Relaxed structures: TiNI

Sheets with different numbers of (001) layers were taken from layered TiNI, stacked as in the bulk. Each sheet stands free in vacuum, and its atoms and in-plane lattice relaxed.

A sheet of TiNI (Pmmn), 3 layers, relaxed in PBE+D3(BJ) (VASP):
18
Lattice="3.5026 0 0 0 3.9431 0 0 0 36.5075" pbc="T T F"
I 1.751 1.972 6.485
Ti 0 1.972 8.684
N 0 0 9.038
N 1.751 1.972 9.705
Ti 1.751 0 10.058
I 0 0 12.253
I 1.751 1.972 15.374
Ti 0 1.972 17.568
N 0 0 17.918
N 1.751 1.972 18.59
Ti 1.751 0 18.94
I 0 0 21.133
I 1.751 1.972 24.255
Ti 0 1.972 26.449
N 0 0 26.802
N 1.751 1.972 27.47
Ti 1.751 0 27.823
I 0 0 30.022
